Relaxed structures: Ca2PdAl3

In Ca2PdAl3, every Pd atom was replaced by Cu, Zn or Rh. Each began in the structure of Ca2PdAl3, and the atoms and the lattice relaxed within its symmetry.

Ca2PdAl3 (R-3m), relaxed in LDA (Quantum ESPRESSO):
{"group": "R-3m", "cell": {"a": 5.464, "c": 13.224}, "sites": [["Al", "9d", 0, 0.5, 0.5], ["Ca", "6c", 0, 0, 0.3741], ["Pd", "3a", 0, 0, 0]]}

Ca2PdAl3 (R-3m), relaxed in r2SCAN+SOC (our DFT code):
{"group": "R-3m", "cell": {"a": 5.556, "c": 13.523}, "sites": [["Al", "9d", 0, 0.5, 0.5], ["Ca", "6c", 0, 0, 0.3742], ["Pd", "3a", 0, 0, 0]]}

Ca2PdAl3 (R-3m), relaxed in TM (VASP):
{"group": "R-3m", "cell": {"a": 5.532, "c": 13.443}, "sites": [["Al", "9d", 0, 0.5, 0.5], ["Ca", "6c", 0, 0, 0.3743], ["Pd", "3a", 0, 0, 0]]}

Ca2PdAl3 (R-3m), relaxed in rev-vdW-DF2 (CP2K):
{"group": "R-3m", "cell": {"a": 5.569, "c": 13.551}, "sites": [["Al", "9d", 0, 0.5, 0.5], ["Ca", "6c", 0, 0, 0.3741], ["Pd", "3a", 0, 0, 0]]}

Ca2CuAl3 (R-3m), relaxed in PBEsol (our DFT code):
{"group": "R-3m", "cell": {"a": 5.539, "c": 13.28}, "sites": [["Al", "9d", 0, 0.5, 0.5], ["Ca", "6c", 0, 0, 0.375], ["Cu", "3a", 0, 0, 0]]}

Ca2CuAl3 (R-3m), relaxed in LDA (Quantum ESPRESSO):
{"group": "R-3m", "cell": {"a": 5.466, "c": 13.082}, "sites": [["Al", "9d", 0, 0.5, 0.5], ["Ca", "6c", 0, 0, 0.3751], ["Cu", "3a", 0, 0, 0]]}

Ca2CuAl3 (R-3m), relaxed in r2SCAN+SOC (our DFT code):
{"group": "R-3m", "cell": {"a": 5.562, "c": 13.406}, "sites": [["Al", "9d", 0, 0.5, 0.5], ["Ca", "6c", 0, 0, 0.375], ["Cu", "3a", 0, 0, 0]]}

Ca2CuAl3 (R-3m), relaxed in rev-vdW-DF2 (CP2K):
{"group": "R-3m", "cell": {"a": 5.581, "c": 13.42}, "sites": [["Al", "9d", 0, 0.5, 0.5], ["Ca", "6c", 0, 0, 0.3749], ["Cu", "3a", 0, 0, 0]]}

Ca2ZnAl3 (R-3m), relaxed in PBEsol (our DFT code):
{"group": "R-3m", "cell": {"a": 5.606, "c": 13.474}, "sites": [["Al", "9d", 0, 0.5, 0.5], ["Ca", "6c", 0, 0, 0.3759], ["Zn", "3a", 0, 0, 0]]}

Ca2ZnAl3 (R-3m), relaxed in LDA (Quantum ESPRESSO):
{"group": "R-3m", "cell": {"a": 5.53, "c": 13.275}, "sites": [["Al", "9d", 0, 0.5, 0.5], ["Ca", "6c", 0, 0, 0.376], ["Zn", "3a", 0, 0, 0]]}

Ca2ZnAl3 (R-3m), relaxed in r2SCAN+SOC (our DFT code):
{"group": "R-3m", "cell": {"a": 5.638, "c": 13.563}, "sites": [["Al", "9d", 0, 0.5, 0.5], ["Ca", "6c", 0, 0, 0.376], ["Zn", "3a", 0, 0, 0]]}

Ca2ZnAl3 (R-3m), relaxed in rev-vdW-DF2 (CP2K):
{"group": "R-3m", "cell": {"a": 5.648, "c": 13.638}, "sites": [["Al", "9d", 0, 0.5, 0.5], ["Ca", "6c", 0, 0, 0.3758], ["Zn", "3a", 0, 0, 0]]}

Ca2RhAl3 (R-3m), relaxed in LDA (Quantum ESPRESSO):
{"group": "R-3m", "cell": {"a": 5.424, "c": 13.115}, "sites": [["Al", "9d", 0, 0.5, 0.5], ["Ca", "6c", 0, 0, 0.3729], ["Rh", "3a", 0, 0, 0]]}

Ca2RhAl3 (R-3m), relaxed in TM (VASP):
{"group": "R-3m", "cell": {"a": 5.487, "c": 13.336}, "sites": [["Al", "9d", 0, 0.5, 0.5], ["Ca", "6c", 0, 0, 0.3734], ["Rh", "3a", 0, 0, 0]]}

Ca2RhAl3 (R-3m), relaxed in rev-vdW-DF2 (CP2K):
{"group": "R-3m", "cell": {"a": 5.522, "c": 13.409}, "sites": [["Al", "9d", 0, 0.5, 0.5], ["Ca", "6c", 0, 0, 0.3728], ["Rh", "3a", 0, 0, 0]]}
